Relaxed structures: RhPt

One point defect at a time was put into RhPt: Rh vacancy; Pt vacancy; Rh-on-Pt antisite. The perfect cell has 32 atoms. Its lattice was held, and the atoms relaxed.

A neutral Rh vacancy in RhPt (R-3m), 32-atom cell, relaxed in r2SCAN:
{"group": "R-3m", "cell": {"a": 10.964, "c": 13.389}, "sites": [["Pt", "3a", 0, 0, 0], ["Pt", "9e", 0, 0.5, 0], ["Pt", "18f", 0, 0.2509, 0], ["Pt", "18h", 0.082, 0.164, 0.6618], ["Rh", "9d", 0, 0.5, 0.5], ["Rh", "18g", 0, 0.2512, 0.5], ["Rh", "18h", 0.0828, 0.1655, 0.168]]}

A neutral Pt vacancy in RhPt (R-3m), 32-atom cell, relaxed in r2SCAN:
{"group": "R-3m", "cell": {"a": 10.964, "c": 13.389}, "sites": [["Pt", "9e", 0, 0.5, 0], ["Pt", "18f", 0, 0.2416, 0], ["Pt", "18h", 0.0846, 0.1691, 0.6667], ["Rh", "3b", 0, 0, 0.5], ["Rh", "9d", 0, 0.5, 0.5], ["Rh", "18g", 0, 0.2514, 0.5], ["Rh", "18h", 0.0818, 0.1636, 0.1658]]}

A neutral Rh-on-Pt antisite in RhPt (R-3m), 32-atom cell, relaxed in r2SCAN:
{"group": "R-3m", "cell": {"a": 10.964, "c": 13.389}, "sites": [["Pt", "9e", 0, 0.5, 0], ["Pt", "18f", 0, 0.2485, 0], ["Pt", "18h", 0.0835, 0.1669, 0.6668], ["Rh", "3a", 0, 0, 0], ["Rh", "3b", 0, 0, 0.5], ["Rh", "9d", 0, 0.5, 0.5], ["Rh", "18g", 0, 0.2506, 0.5], ["Rh", "18h", 0.0826, 0.1652, 0.1654]]}
